Relaxed structures: Cu2ZnSiS4

In Cu2ZnSiS4, one S atom in 16 (site 1 of 3) was replaced by Br or Te. All runs used one cell of 32 atoms, in which the atoms and the lattice relaxed.

Cu2ZnSiS4 (Pmn21), relaxed in r2SCAN+D4:
{"group": "Pmn2_1", "cell": {"a": 7.28, "b": 6.381, "c": 6.094}, "sites": [["Cu", "4b", 0.2479, 0.1718, 0.997], ["S", "2a", 0, 0.3548, 0.1236], ["S", "2a", 0, 0.6804, 0.6563], ["S", "4b", 0.2375, 0.8345, 0.1262], ["Si", "2a", 0, 0.6703, 0.0075], ["Zn", "2a", 0, 0.3479, 0.5063]]}

Br substituting for S (site 1 of 3) in Cu2ZnSiS4 (Pmn21), 1 in 16, spin-polarized, relaxed in HSE06:
32
Lattice="0 -6.6765 -6.265 0 6.536 -6.1185 7.3544 0.0703 6.1917" pbc="T T T"
Zn 0 -2.55 -9.262
Cu 1.831 1.013 -9.305
S 1.916 -1.266 -8.579
S 0 2.075 -8.286
Si 0 -4.666 -6.316
Cu 2.062 -0.978 -6.322
Cu 5.475 -1.266 -6.168
Si 0 2.127 -6.137
Zn 3.748 2.237 -6.127
S 1.75 -5.668 -5.504
S 5.604 0.938 -5.431
S 1.77 1.122 -5.436
S 0 4.133 -5.39
S 3.622 -2.243 -5.211
Br 0 -1.998 -5.231
Si 3.678 -2.244 -3.066
Cu 1.921 1.065 -3.139
Cu 5.524 1.084 -3.113
Si 3.676 4.363 -2.993
Zn 0 -2.214 -2.798
S 3.662 -4.261 -2.374
S 5.438 -1.196 -2.388
S 2.025 -1.118 -2.284
S 3.693 2.345 -2.301
S 0 1.923 -2.216
S 5.329 5.488 -2.211
Cu 5.292 -0.907 -0.13
Cu 1.88 -1.195 0.024
Zn 3.607 2.308 0.065
S 5.584 1.192 0.756
S 3.732 -2.173 0.981
Cu 5.434 1.136 3.052

Br substituting for S (site 1 of 3) in Cu2ZnSiS4 (Pmn21), 1 in 16, spin-polarized, relaxed in PBEsol:
32
Lattice="0 -6.5259 -6.1825 0 6.3982 -6.0483 7.2741 0.0638 6.1154" pbc="T T T"
Zn 0 -2.465 -9.156
Cu 1.815 0.992 -9.19
S 1.877 -1.194 -8.448
S 0 1.994 -8.226
Si 0 -4.509 -6.224
Cu 2.039 -0.964 -6.245
Cu 5.422 -1.224 -6.097
Si 0 2.079 -6.063
Zn 3.712 2.175 -6.065
S 1.744 -5.555 -5.398
S 5.531 0.907 -5.331
S 1.777 1.073 -5.345
S 0 4.107 -5.333
S 3.592 -2.172 -5.186
Br 0 -1.941 -5.167
Cu 1.895 1.051 -3.103
Cu 5.459 1.056 -3.074
Si 3.637 -2.193 -3.029
Si 3.637 4.269 -2.962
Zn 0 -2.17 -2.737
S 3.618 -4.228 -2.352
S 5.398 -1.13 -2.332
S 3.656 2.234 -2.285
S 1.979 -1.06 -2.234
S 0 1.875 -2.228
S 5.295 5.402 -2.167
Cu 5.235 -0.9 -0.129
Cu 1.853 -1.16 0.018
Zn 3.562 2.239 0.05
S 5.498 1.137 0.77
S 3.682 -2.108 0.93
Cu 5.379 1.115 3.013

Br substituting for S (site 1 of 3) in Cu2ZnSiS4 (Pmn21), 1 in 16, spin-polarized, relaxed in r2SCAN:
32
Lattice="0 -6.5969 -6.228 0 6.4604 -6.0849 7.3137 0.0682 6.1564" pbc="T T T"
Cu 1.822 0.996 -9.251
Zn 0 -2.504 -9.211
S 1.896 -1.231 -8.511
S 0 2.03 -8.259
Si 0 -4.602 -6.281
Cu 2.064 -0.959 -6.29
Cu 5.446 -1.241 -6.138
Si 0 2.102 -6.102
Zn 3.73 2.203 -6.102
S 1.748 -5.609 -5.451
S 5.565 0.92 -5.379
S 1.775 1.099 -5.389
S 0 4.12 -5.362
S 3.607 -2.205 -5.201
Br 0 -1.959 -5.199
Si 3.658 -2.218 -3.05
Cu 1.908 1.051 -3.124
Cu 5.492 1.064 -3.095
Si 3.656 4.31 -2.979
Zn 0 -2.19 -2.774
S 3.641 -4.246 -2.367
S 5.417 -1.163 -2.355
S 2.001 -1.091 -2.258
S 3.673 2.283 -2.295
S 0 1.893 -2.225
S 5.312 5.437 -2.186
Cu 5.249 -0.891 -0.133
Cu 1.867 -1.173 0.018
Zn 3.584 2.271 0.055
S 5.538 1.167 0.767
S 3.706 -2.137 0.956
Cu 5.406 1.119 3.032

Br substituting for S (site 1 of 3) in Cu2ZnSiS4 (Pmn21), 1 in 16, spin-polarized, relaxed in r2SCAN+D4:
32
Lattice="0 -6.5734 -6.2039 0 6.4362 -6.0601 7.2813 0.0686 6.132" pbc="T T T"
Zn 0 -2.496 -9.173
Cu 1.815 0.99 -9.213
S 1.884 -1.226 -8.479
S 0 2.021 -8.231
Si 0 -4.593 -6.252
Cu 2.056 -0.952 -6.268
Cu 5.422 -1.243 -6.114
Si 0 2.095 -6.079
Zn 3.717 2.194 -6.078
S 1.744 -5.595 -5.427
S 5.537 0.909 -5.355
S 1.772 1.097 -5.367
S 0 4.107 -5.337
S 3.587 -2.2 -5.183
Br 0 -1.927 -5.18
Cu 1.902 1.045 -3.113
Cu 5.466 1.058 -3.081
Si 3.641 -2.211 -3.038
Si 3.64 4.294 -2.967
Zn 0 -2.182 -2.766
S 3.625 -4.234 -2.356
S 5.397 -1.158 -2.347
S 3.657 2.271 -2.284
S 1.991 -1.085 -2.247
S 0 1.885 -2.214
S 5.291 5.419 -2.175
Cu 5.225 -0.884 -0.136
Cu 1.86 -1.174 0.018
Zn 3.564 2.263 0.054
S 5.51 1.166 0.765
S 3.695 -2.131 0.949
Cu 5.379 1.114 3.019

Te substituting for S (site 1 of 3) in Cu2ZnSiS4 (Pmn21), 1 in 16, relaxed in HSE06:
32
Lattice="0 -6.5765 -6.2201 0 6.54 -6.182 7.3965 0.0183 6.201" pbc="T T T"
Cu 1.863 1.116 -9.327
Zn 0 -2.359 -9.243
S 1.965 -1.129 -8.594
S 0 2.063 -8.27
Cu 2.053 -0.991 -6.307
Si 0 -4.548 -6.225
Cu 5.562 -1.184 -6.187
Zn 3.734 2.283 -6.161
Si 0 2.131 -6.129
S 1.752 -5.537 -5.467
Te 0 -2.228 -5.442
S 5.644 1.021 -5.448
S 1.774 1.133 -5.422
S 0 4.145 -5.408
S 3.717 -2.156 -5.206
Si 3.693 -2.176 -3.063
Cu 1.891 1.094 -3.114
Cu 5.533 1.134 -3.125
Si 3.703 4.382 -3.043
Zn 0 -2.287 -2.86
S 5.432 -1.111 -2.393
S 3.695 -4.193 -2.348
S 1.997 -1.103 -2.293
S 3.701 2.365 -2.329
S 5.4 5.455 -2.274
S 0 2.031 -2.153
Cu 5.343 -0.973 -0.106
Cu 1.834 -1.166 0.014
Zn 3.662 2.301 0.04
S 5.622 1.151 0.779
S 3.68 -2.138 0.995
Cu 5.506 1.112 3.087

Te substituting for S (site 1 of 3) in Cu2ZnSiS4 (Pmn21), 1 in 16, relaxed in PBEsol:
32
Lattice="0 -6.4448 -6.1352 0 6.4166 -6.1055 7.317 0.0141 6.1203" pbc="T T T"
Cu 1.843 1.101 -9.206
Zn 0 -2.29 -9.122
S 1.928 -1.068 -8.459
S 0 1.999 -8.205
Cu 2.045 -0.965 -6.228
Si 0 -4.462 -6.138
Cu 5.507 -1.159 -6.108
Si 0 2.091 -6.051
Zn 3.702 2.226 -6.094
S 1.755 -5.454 -5.36
Te 0 -2.137 -5.365
S 5.562 0.977 -5.345
S 1.783 1.093 -5.328
S 0 4.122 -5.342
S 3.681 -2.095 -5.179
Cu 1.866 1.078 -3.076
Cu 5.474 1.115 -3.086
Si 3.649 -2.133 -3.024
Si 3.668 4.298 -3.01
Zn 0 -2.233 -2.811
S 3.656 -4.169 -2.324
S 5.389 -1.054 -2.339
S 3.661 2.262 -2.309
S 1.952 -1.048 -2.236
S 0 1.979 -2.165
S 5.365 5.382 -2.221
Cu 5.272 -0.951 -0.108
Cu 1.81 -1.144 0.013
Zn 3.615 2.24 0.026
S 5.534 1.107 0.792
S 3.636 -2.081 0.941
Cu 5.451 1.092 3.044

Te substituting for S (site 1 of 3) in Cu2ZnSiS4 (Pmn21), 1 in 16, relaxed in r2SCAN:
32
Lattice="0 -6.5043 -6.1806 0 6.473 -6.1478 7.3586 0.0156 6.1642" pbc="T T T"
Cu 1.853 1.104 -9.273
Zn 0 -2.318 -9.192
S 1.948 -1.097 -8.525
S 0 2.028 -8.242
Cu 2.052 -0.975 -6.27
Si 0 -4.504 -6.186
Cu 5.537 -1.166 -6.155
Si 0 2.11 -6.094
Zn 3.719 2.251 -6.133
S 1.754 -5.49 -5.413
Te 0 -2.177 -5.406
S 5.604 0.998 -5.396
S 1.78 1.114 -5.376
S 0 4.135 -5.38
S 3.703 -2.122 -5.195
Cu 1.878 1.083 -3.1
Cu 5.505 1.119 -3.109
Si 3.673 -2.152 -3.046
Si 3.685 4.336 -3.03
Zn 0 -2.256 -2.839
S 5.411 -1.081 -2.361
S 3.676 -4.18 -2.338
S 1.975 -1.075 -2.264
S 3.682 2.309 -2.321
S 0 2.002 -2.161
S 5.384 5.414 -2.247
Cu 5.306 -0.959 -0.105
Cu 1.822 -1.15 0.01
Zn 3.64 2.267 0.031
S 5.579 1.129 0.788
S 3.656 -2.106 0.969
Cu 5.48 1.098 3.065

Te substituting for S (site 1 of 3) in Cu2ZnSiS4 (Pmn21), 1 in 16, relaxed in r2SCAN+D4:
32
Lattice="0 -6.4759 -6.1586 0 6.4441 -6.1252 7.3248 0.0159 6.1419" pbc="T T T"
Zn 0 -2.307 -9.158
Cu 1.845 1.098 -9.24
S 1.935 -1.089 -8.495
S 0 2.018 -8.214
Cu 2.046 -0.968 -6.25
Si 0 -4.483 -6.164
Cu 5.512 -1.161 -6.132
Si 0 2.1 -6.072
Zn 3.703 2.238 -6.112
S 1.749 -5.469 -5.391
Te 0 -2.164 -5.386
S 5.576 0.991 -5.374
S 1.775 1.107 -5.354
S 0 4.119 -5.358
S 3.685 -2.114 -5.179
Cu 1.871 1.077 -3.089
Cu 5.48 1.114 -3.098
Si 3.656 -2.143 -3.035
Si 3.669 4.317 -3.019
Zn 0 -2.244 -2.828
S 5.389 -1.074 -2.353
S 3.659 -4.166 -2.328
S 1.963 -1.068 -2.253
S 3.666 2.294 -2.311
S 0 1.993 -2.156
S 5.362 5.392 -2.237
Cu 5.279 -0.952 -0.108
Cu 1.813 -1.146 0.01
Zn 3.622 2.254 0.03
S 5.55 1.123 0.788
S 3.64 -2.098 0.963
Cu 5.454 1.092 3.053
